Monoclinic LaY3Pd4O10 from first principles

LaY3Pd4O10 was modelled from La2Pd2O5 (P42/m) by replacing 75% of the La by Y in an ordered pattern.

Method
The geometry is from r2SCAN (500 eV cutoff) under symmetry constraints. Single-point runs followed with the hybrid HSE06. Values from PBEsol follow a separate relaxation.

Computing times, on virtual CPUs of a shared AMD EPYC server
Method | k-points | One run
r2SCAN | 3×3×4 | 1.7 min on 1 CPU
PBEsol | 3×3×4 | 63 s on 1 CPU
HSE06 | 2×2×2 | 93 s on 1 CPU
DD-RSH-CAM+SOC | 2×2×2 | 8.9 min on 2 CPUs
One run is the wall time to compute the 18-atom cell from scratch, at fixed geometry with those k-points, plus any analysis of its bands, orbitals and charges, which differs between methods. One run of DD-RSH-CAM+SOC leaves out the run for its permittivity.

Structure
data_LaY3Pd4O10
_symmetry_space_group_name_H-M 'Pm'
_symmetry_Int_Tables_number 6
_cell_length_a 6.477
_cell_length_b 5.511
_cell_length_c 6.484
_cell_angle_alpha 90
_cell_angle_beta 90.13
_cell_angle_gamma 90
loop_
_atom_site_label
_atom_site_fract_x
_atom_site_fract_y
_atom_site_fract_z
O1 0.9924 0.2453 0.995
O2 0.8089 0.2432 0.606
O3 0.1861 0.232 0.4073
O4 0.611 0.2538 0.1944
O5 0.3962 0.2539 0.8017
Pd1 0.5961 0 0.6974
Pd2 0.405 0 0.3056
Pd3 0.7039 0.5 0.4054
Pd4 0.2974 0.5 0.5954
Y1 0.8957 0 0.2513
Y2 0.0995 0 0.738
La1 0.2648 0.5 0.1061
Y3 0.7484 0.5 0.8919

Stability
At 0 K, r2SCAN finds no imaginary vibration at the zone centre. Its r2SCAN energy of mixing from La2Pd2O5 and Y2Pd2O5 in the P42/m structure is +6 meV/atom.

Properties
Property | Method and value
Band gap (eV) | r2SCAN gives 1.52, HSE06 gives 2.93, PBEsol gives 1.29
Formation energy (eV/atom) | r2SCAN gives −2.411, PBEsol gives −2.255
Volume per atom (Å³) | r2SCAN gives 12.86, PBEsol gives 12.57
Mean static permittivity | r2SCAN gives 17.6, PBEsol gives 19.0

In r2SCAN the gap is indirect; the valence edge is mainly Pd d and O p; the conduction edge is mainly Pd d and O p. The hybrid DD-RSH-CAM+SOC in a DFT program disagrees on the band gap, giving 3.92 eV.